Trigonal Zr2FeAu3 from first principles

Zr2FeAu3 was built from Hf2FePt3 (R-3m; itself made from Zr2FeCo3 by substitution) by replacing Hf by Zr, then replacing Pt by Au.

PBEsol: plane-wave DFT (Quantum ESPRESSO), gave the structure
PET-OMat-S: machine-learned potential, relaxed for itself
r2SCAN: meta-GGA DFT (Quantum ESPRESSO), at the PBEsol geometry
optB86b-vdW: plane-wave DFT (VASP), relaxed for itself

Computing times, on virtual CPUs of a shared server
Method | k-points | One run
PBEsol (Quantum ESPRESSO) | 9×9×9 | 2.6 min on 8 CPUs
optB86b-vdW (VASP) | 9×9×9 | not given
r2SCAN (Quantum ESPRESSO) | 9×9×9 | 8.3 min on 12 CPUs
PET-OMat-S | n/a | under 1 s on 1 CPU
One run is the wall time to compute the 6-atom cell from scratch, at fixed geometry with those k-points, plus any analysis of its bands, orbitals and charges, which differs between methods.

A machine-learned potential finds that this structure, once disturbed, distorts and gains at least 138 meV per atom. The density of states is a broadened average over interpolated bands, and can be 20% or more from the value at the Fermi level itself. The properties listed below are for a state without spin. A further run found that under PBEsol a magnetic state lies lower, so the missing moment comes from the set-up and isn't that functional's prediction.

Property | Method and value
Formation energy (eV/atom) | PBEsol gives −0.167, PET-OMat-S gives −0.159
Volume per atom (Å³) | PBEsol gives 17.25, PET-OMat-S gives 18.05, optB86b-vdW gives 17.63
Bulk modulus (GPa) | PET-OMat-S gives 139
Density of states at E_F (states/eV per atom) | PBEsol gives 0.98, r2SCAN gives 0.87, optB86b-vdW gives 1.04

It has no band gap in PBEsol, and the states at the Fermi level are mainly Zr d and Fe d.

At 0 K, PET-OMat-S finds it unstable, with imaginary vibration at the zone centre (down to 51i cm⁻¹).

data_Zr2FeAu3
_symmetry_space_group_name_H-M 'R-3m'
_symmetry_Int_Tables_number 166
_cell_length_a 5.297
_cell_length_b 5.297
_cell_length_c 12.777
_cell_angle_alpha 90
_cell_angle_beta 90
_cell_angle_gamma 120
loop_
_atom_site_label
_atom_site_fract_x
_atom_site_fract_y
_atom_site_fract_z
Fe1 0 0 0.5
Zr1 0 0 0.1309
Au1 0 0.5 0